Ba3Au2O6 (I4/mmm)

Ba3Au2O6 was derived from Ba3In2O6 (I4/mmm) by replacing In by Au.

PBEsol: plane-wave DFT, gave the structure
MACE-MPA-0: machine-learned potential, relaxed for itself
r2SCAN: meta-GGA DFT, relaxed for itself

Computing times, on virtual CPUs of a shared Intel Xeon (Granite Rapids) server
Method | k-points | One run
PBEsol | 7×7×7 | 34 s on 1 CPU
r2SCAN | 7×7×7 | 3.1 min on 2 CPUs
HSEsol | 4×4×4 | 3.7 min on 2 CPUs
MACE-MPA-0 | n/a | under 1 s on 1 CPU
One run is the wall time to compute the 11-atom cell from scratch, at fixed geometry with those k-points, plus any analysis of its bands, orbitals and charges, which differs between methods.

The density of states is a broadened average over interpolated bands, and can be 20% or more from the value at the Fermi level itself. PBEsol: This metal's shear constants change too much with the k-mesh or smearing to give.

data_Ba3Au2O6
_symmetry_space_group_name_H-M 'I4/mmm'
_symmetry_Int_Tables_number 139
_cell_length_a 4.079
_cell_length_b 4.079
_cell_length_c 21.869
_cell_angle_alpha 90
_cell_angle_beta 90
_cell_angle_gamma 90
loop_
_atom_site_label
_atom_site_fract_x
_atom_site_fract_y
_atom_site_fract_z
O1 0 0 0.2024
O2 0 0.5 0.0829
Au1 0 0 0.0974
Ba1 0 0 0.3166
Ba2 0 0 0.5

Property | Method and value
Formation energy (eV/atom) | PBEsol gives −1.507, MACE-MPA-0 gives −1.572
Volume per atom (Å³) | PBEsol gives 16.54, MACE-MPA-0 gives 17.57, r2SCAN gives 16.93
Bulk modulus (GPa) | PBEsol gives 103, MACE-MPA-0 gives 80
Density of states within 0.4 eV of E_F (states/eV per atom) | PBEsol gives 0.44, r2SCAN gives 0.41
Highest phonon at Γ (cm⁻¹) | PBEsol gives 559, MACE-MPA-0 gives 515

It has no band gap in PBEsol, and the states at the Fermi level are mainly O p and Au d.

At 0 K, PBEsol finds no imaginary vibration at the zone centre.